Relaxed structures: In4PAs2Sb

In In4PAs2Sb, every In atom was replaced by Al or Ga. Each began in the structure of In4PAs2Sb, and the atoms and the lattice relaxed within its symmetry.

Ga4PAs2Sb (Pm), held on the lattice of In4PAs2Sb, relaxed in PBE (VASP):
{"group": "Pm", "cell": {"a": 6.233, "b": 4.412, "c": 8.846, "beta": 90.03}, "sites": [["As", "1a", 0.2512, 0, 0.0056], ["As", "1b", 0.7463, 0.5, 0.254], ["Ga", "1a", 0.0265, 0, 0.7401], ["Ga", "1a", 0.998, 0, 0.2582], ["Ga", "1b", 0.4819, 0.5, 0.4881], ["Ga", "1b", 0.496, 0.5, 0.0133], ["P", "1a", 0.2482, 0, 0.4935], ["Sb", "1b", 0.752, 0.5, 0.7471]]}
